Relaxed structures: ScSbSe3

A uniaxial stress strained ScSbSe3 along [100]. Positive strain is tensile. Indices refer to the conventional cell of the ordered crystal (P21/m). The atoms and the rest of the lattice relaxed, so that the only stress is the imposed one.

ScSbSe3 (P21/m), relaxed in r2SCAN+D3(BJ) (our DFT code):
{"group": "P2_1/m", "cell": {"a": 6.996, "b": 3.885, "c": 9.637, "beta": 90.02}, "sites": [["Sb", "2e", 0.4195, 0.25, 0.2981], ["Sc", "2e", 0.0687, 0.25, 0.674], ["Se", "2e", 0.0875, 0.25, 0.1675], ["Se", "2e", 0.223, 0.75, 0.5094], ["Se", "2e", 0.3968, 0.25, 0.8414]]}

ScSbSe3 (P21/m), relaxed in HSE06+D3(BJ) (VASP):
{"group": "P2_1/m", "cell": {"a": 6.899, "b": 3.829, "c": 9.376, "beta": 90.05}, "sites": [["Sb", "2e", 0.4192, 0.25, 0.2971], ["Sc", "2e", 0.07, 0.25, 0.6778], ["Se", "2e", 0.0878, 0.25, 0.1599], ["Se", "2e", 0.2255, 0.75, 0.5089], ["Se", "2e", 0.3977, 0.25, 0.8477]]}

ScSbSe3 (P21/m), relaxed in LDA (CP2K):
{"group": "P2_1/m", "cell": {"a": 6.898, "b": 3.844, "c": 9.427, "beta": 90.53}, "sites": [["Sb", "2e", 0.4235, 0.75, 0.7018], ["Sc", "2e", 0.0669, 0.75, 0.3245], ["Se", "2e", 0.0864, 0.75, 0.8357], ["Se", "2e", 0.2267, 0.25, 0.492], ["Se", "2e", 0.3874, 0.75, 0.1537]]}

ScSbSe3 (P21/m), -2% uniaxial strain along [100], relaxed in r2SCAN+D3(BJ) (our DFT code):
{"group": "P2_1/m", "cell": {"a": 6.856, "b": 3.902, "c": 9.706, "beta": 90.1}, "sites": [["Sb", "2e", 0.4176, 0.75, 0.7033], ["Sc", "2e", 0.0718, 0.75, 0.3269], ["Se", "2e", 0.0805, 0.75, 0.8325], ["Se", "2e", 0.2263, 0.25, 0.4919], ["Se", "2e", 0.3976, 0.75, 0.1573]]}

ScSbSe3 (P21/m), -2% uniaxial strain along [100], relaxed in rVV10 (our DFT code):
{"group": "P2_1/m", "cell": {"a": 6.949, "b": 3.972, "c": 9.752, "beta": 90.41}, "sites": [["Sb", "2e", 0.4201, 0.75, 0.7066], ["Sc", "2e", 0.0702, 0.75, 0.325], ["Se", "2e", 0.0784, 0.75, 0.8358], ["Se", "2e", 0.2262, 0.25, 0.4919], ["Se", "2e", 0.3913, 0.75, 0.1522]]}

ScSbSe3 (P21/m), -2% uniaxial strain along [100], relaxed in HSE06+D3(BJ) (VASP):
{"group": "P2_1/m", "cell": {"a": 6.762, "b": 3.845, "c": 9.452, "beta": 90.07}, "sites": [["Sb", "2e", 0.4171, 0.75, 0.7048], ["Sc", "2e", 0.0731, 0.75, 0.3236], ["Se", "2e", 0.0802, 0.75, 0.8399], ["Se", "2e", 0.2289, 0.25, 0.4925], ["Se", "2e", 0.3985, 0.75, 0.1508]]}

ScSbSe3 (P21/m), -2% uniaxial strain along [100], relaxed in LDA (CP2K):
{"group": "P2_1/m", "cell": {"a": 6.76, "b": 3.861, "c": 9.499, "beta": 90.67}, "sites": [["Sb", "2e", 0.4218, 0.75, 0.7029], ["Sc", "2e", 0.0695, 0.75, 0.3253], ["Se", "2e", 0.08, 0.75, 0.8355], ["Se", "2e", 0.2294, 0.25, 0.4931], ["Se", "2e", 0.3882, 0.75, 0.1526]]}

ScSbSe3 (P21/m), -1% uniaxial strain along [100], relaxed in r2SCAN+D3(BJ) (our DFT code):
{"group": "P2_1/m", "cell": {"a": 6.926, "b": 3.893, "c": 9.671, "beta": 90.03}, "sites": [["Sb", "2e", 0.4186, 0.75, 0.7026], ["Sc", "2e", 0.0703, 0.75, 0.3265], ["Se", "2e", 0.084, 0.75, 0.8325], ["Se", "2e", 0.2247, 0.25, 0.4912], ["Se", "2e", 0.3971, 0.75, 0.158]]}

ScSbSe3 (P21/m), -1% uniaxial strain along [100], relaxed in rVV10 (our DFT code):
{"group": "P2_1/m", "cell": {"a": 7.02, "b": 3.963, "c": 9.717, "beta": 90.36}, "sites": [["Sb", "2e", 0.421, 0.75, 0.706], ["Sc", "2e", 0.0687, 0.75, 0.3246], ["Se", "2e", 0.0817, 0.75, 0.8359], ["Se", "2e", 0.2248, 0.25, 0.4914], ["Se", "2e", 0.3907, 0.75, 0.1527]]}

ScSbSe3 (P21/m), -1% uniaxial strain along [100], relaxed in HSE06+D3(BJ) (VASP):
{"group": "P2_1/m", "cell": {"a": 6.831, "b": 3.837, "c": 9.415, "beta": 90.02}, "sites": [["Sb", "2e", 0.4182, 0.75, 0.704], ["Sc", "2e", 0.0715, 0.75, 0.323], ["Se", "2e", 0.084, 0.75, 0.84], ["Se", "2e", 0.2272, 0.25, 0.4919], ["Se", "2e", 0.398, 0.75, 0.1516]]}

ScSbSe3 (P21/m), -1% uniaxial strain along [100], relaxed in LDA (CP2K):
{"group": "P2_1/m", "cell": {"a": 6.829, "b": 3.852, "c": 9.463, "beta": 90.58}, "sites": [["Sb", "2e", 0.4225, 0.75, 0.7023], ["Sc", "2e", 0.0684, 0.75, 0.3249], ["Se", "2e", 0.083, 0.75, 0.8356], ["Se", "2e", 0.228, 0.25, 0.4926], ["Se", "2e", 0.388, 0.75, 0.1532]]}

ScSbSe3 (P21/m), +1% uniaxial strain along [100], relaxed in r2SCAN+D3(BJ) (our DFT code):
{"group": "P2_1/m", "cell": {"a": 7.066, "b": 3.878, "c": 9.6, "beta": 90.07}, "sites": [["Sb", "2e", 0.4202, 0.25, 0.2988], ["Sc", "2e", 0.0672, 0.25, 0.6745], ["Se", "2e", 0.0909, 0.25, 0.1674], ["Se", "2e", 0.2212, 0.75, 0.5102], ["Se", "2e", 0.3968, 0.25, 0.8408]]}

ScSbSe3 (P21/m), +1% uniaxial strain along [100], relaxed in rVV10 (our DFT code):
{"group": "P2_1/m", "cell": {"a": 7.161, "b": 3.946, "c": 9.643, "beta": 90.29}, "sites": [["Sb", "2e", 0.4227, 0.75, 0.7049], ["Sc", "2e", 0.0657, 0.75, 0.3237], ["Se", "2e", 0.0884, 0.75, 0.8362], ["Se", "2e", 0.2218, 0.25, 0.4902], ["Se", "2e", 0.39, 0.75, 0.1538]]}

ScSbSe3 (P21/m), +1% uniaxial strain along [100], relaxed in HSE06+D3(BJ) (VASP):
{"group": "P2_1/m", "cell": {"a": 6.969, "b": 3.822, "c": 9.336, "beta": 90.11}, "sites": [["Sb", "2e", 0.4201, 0.25, 0.298], ["Sc", "2e", 0.0685, 0.25, 0.6784], ["Se", "2e", 0.0915, 0.25, 0.1597], ["Se", "2e", 0.2235, 0.75, 0.5097], ["Se", "2e", 0.3976, 0.25, 0.847]]}

ScSbSe3 (P21/m), +1% uniaxial strain along [100], relaxed in LDA (CP2K):
{"group": "P2_1/m", "cell": {"a": 6.966, "b": 3.836, "c": 9.388, "beta": 90.48}, "sites": [["Sb", "2e", 0.4243, 0.75, 0.7012], ["Sc", "2e", 0.0655, 0.75, 0.3241], ["Se", "2e", 0.0897, 0.75, 0.8358], ["Se", "2e", 0.2253, 0.25, 0.4915], ["Se", "2e", 0.3872, 0.75, 0.1541]]}

ScSbSe3 (P21/m), +2% uniaxial strain along [100], relaxed in r2SCAN+D3(BJ) (our DFT code):
{"group": "P2_1/m", "cell": {"a": 7.136, "b": 3.871, "c": 9.561, "beta": 90.13}, "sites": [["Sb", "2e", 0.4209, 0.25, 0.2995], ["Sc", "2e", 0.0656, 0.25, 0.675], ["Se", "2e", 0.0943, 0.25, 0.1672], ["Se", "2e", 0.2194, 0.75, 0.5109], ["Se", "2e", 0.397, 0.25, 0.8403]]}

ScSbSe3 (P21/m), +2% uniaxial strain along [100], relaxed in rVV10 (our DFT code):
{"group": "P2_1/m", "cell": {"a": 7.232, "b": 3.938, "c": 9.604, "beta": 90.26}, "sites": [["Sb", "2e", 0.4235, 0.75, 0.7044], ["Sc", "2e", 0.0641, 0.75, 0.3232], ["Se", "2e", 0.0917, 0.75, 0.8365], ["Se", "2e", 0.2201, 0.25, 0.4895], ["Se", "2e", 0.3899, 0.75, 0.1542]]}

ScSbSe3 (P21/m), +2% uniaxial strain along [100], relaxed in HSE06+D3(BJ) (VASP):
{"group": "P2_1/m", "cell": {"a": 7.038, "b": 3.815, "c": 9.293, "beta": 90.18}, "sites": [["Sb", "2e", 0.4209, 0.25, 0.299], ["Sc", "2e", 0.0669, 0.25, 0.6792], ["Se", "2e", 0.0951, 0.25, 0.1595], ["Se", "2e", 0.2216, 0.75, 0.5105], ["Se", "2e", 0.3977, 0.25, 0.8463]]}

ScSbSe3 (P21/m), +2% uniaxial strain along [100], relaxed in LDA (CP2K):
{"group": "P2_1/m", "cell": {"a": 7.035, "b": 3.829, "c": 9.349, "beta": 90.43}, "sites": [["Sb", "2e", 0.4248, 0.75, 0.7007], ["Sc", "2e", 0.0642, 0.75, 0.3236], ["Se", "2e", 0.0927, 0.75, 0.8361], ["Se", "2e", 0.2237, 0.25, 0.4909], ["Se", "2e", 0.3872, 0.75, 0.1546]]}

ScSbSe3 (P21/m), +2% uniaxial strain along [100], other dimensions held, relaxed in r2SCAN+D3(BJ) (our DFT code):
{"group": "P2_1/m", "cell": {"a": 7.136, "b": 3.885, "c": 9.636, "beta": 90.02}, "sites": [["Sb", "2e", 0.421, 0.25, 0.3002], ["Sc", "2e", 0.0653, 0.25, 0.6737], ["Se", "2e", 0.0943, 0.25, 0.1695], ["Se", "2e", 0.219, 0.75, 0.5109], ["Se", "2e", 0.3967, 0.25, 0.8382]]}

ScSbSe3 (P21/m), +2% uniaxial strain along [100], other dimensions held, relaxed in rVV10 (our DFT code):
{"group": "P2_1/m", "cell": {"a": 7.232, "b": 3.954, "c": 9.68, "beta": 90.32}, "sites": [["Sb", "2e", 0.4232, 0.75, 0.7037], ["Sc", "2e", 0.0643, 0.75, 0.3245], ["Se", "2e", 0.091, 0.75, 0.8342], ["Se", "2e", 0.2201, 0.25, 0.4897], ["Se", "2e", 0.3902, 0.75, 0.1563]]}

ScSbSe3 (P21/m), +2% uniaxial strain along [100], other dimensions held, relaxed in HSE06+D3(BJ) (VASP):
{"group": "P2_1/m", "cell": {"a": 7.038, "b": 3.829, "c": 9.377, "beta": 90.04}, "sites": [["Sb", "2e", 0.421, 0.25, 0.2995], ["Sc", "2e", 0.0669, 0.25, 0.6777], ["Se", "2e", 0.0948, 0.25, 0.162], ["Se", "2e", 0.2217, 0.75, 0.5102], ["Se", "2e", 0.3973, 0.25, 0.8443]]}

ScSbSe3 (P21/m), +2% uniaxial strain along [100], other dimensions held, relaxed in LDA (CP2K):
{"group": "P2_1/m", "cell": {"a": 7.036, "b": 3.844, "c": 9.426, "beta": 90.53}, "sites": [["Sb", "2e", 0.4249, 0.75, 0.6997], ["Sc", "2e", 0.0641, 0.75, 0.325], ["Se", "2e", 0.0927, 0.75, 0.8334], ["Se", "2e", 0.2236, 0.25, 0.491], ["Se", "2e", 0.387, 0.75, 0.157]]}
